Relaxed structures: HfZrO4

One point defect at a time was put into HfZrO4: Zr vacancy; Hf vacancy; Zr interstitial. The perfect cell has 24 atoms. Its lattice was held, and the atoms relaxed.

A neutral Zr interstitial in HfZrO4 (P-4m2), 24-atom cell, relaxed in PBE (VASP):
{"group": "I-4m2", "cell": {"a": 7.21, "c": 10.511}, "sites": [["Hf", "2c", 0, 0.5, 0.25], ["Hf", "2d", 0, 0.5, 0.75], ["Hf", "4e", 0, 0, 0.2616], ["O", "8i", 0, 0.2385, 0.1426], ["O", "8i", 0, 0.2426, 0.64], ["O", "8i", 0, 0.2634, 0.3851], ["O", "8i", 0, 0.2682, 0.8903], ["Zr", "2a", 0, 0, 0], ["Zr", "8g", 0.2367, 0.2367, 0.5]]}
